Hexagonal Sr3InO from first principles

The starting structure is a calculated one from the Alexandria database (agm003131490).

r2SCAN: meta-GGA DFT (VASP), gave the structure
PBEsol: plane-wave DFT (VASP), relaxed for itself
MACE-MPA-0: machine-learned potential, relaxed for itself

Computing times, on virtual CPUs of a shared Intel Xeon server
Method | k-points | One run
r2SCAN (VASP) | 5×5×5 | 3.8 min on 2 CPUs
PBEsol (VASP) | 5×5×5 | 3.2 min on 1 CPU
mBEEF (VASP) | 5×5×5 | 10 min on 2 CPUs
MACE-MPA-0 | n/a | under 1 s on 1 CPU
One run is the wall time to compute the 10-atom cell from scratch, at fixed geometry with those k-points, plus any analysis of its bands, orbitals and charges, which differs between methods.

The density of states is a broadened average over interpolated bands, and can be 20% or more from the value at the Fermi level itself.

data_Sr3InO
_symmetry_space_group_name_H-M 'P63/mmc'
_symmetry_Int_Tables_number 194
_cell_length_a 7.369
_cell_length_b 7.369
_cell_length_c 6.202
_cell_angle_alpha 90
_cell_angle_beta 90
_cell_angle_gamma 120
loop_
_atom_site_label
_atom_site_fract_x
_atom_site_fract_y
_atom_site_fract_z
O1 0 0 0
Sr1 0.3182 0.1591 0.25
In1 0.3333 0.6667 0.25

At 0 K, PBEsol finds no imaginary vibration at the zone centre.

Formation energy (eV/atom): r2SCAN gives −1.455, PBEsol gives −1.332, MACE-MPA-0 gives −1.335
Volume per atom (Å³): r2SCAN gives 29.17, PBEsol gives 28.23, MACE-MPA-0 gives 29.11
Bulk modulus (GPa): PBEsol gives 34, MACE-MPA-0 gives 33
Density of states at E_F (states/eV per atom): r2SCAN gives 0.75, PBEsol gives 0.77
Shear modulus (GPa): PBEsol gives 11, MACE-MPA-0 gives 14
Highest phonon at Γ (cm⁻¹): PBEsol gives 402, MACE-MPA-0 gives 381

It has no band gap in r2SCAN, and the states at the Fermi level are mainly In p and Sr d.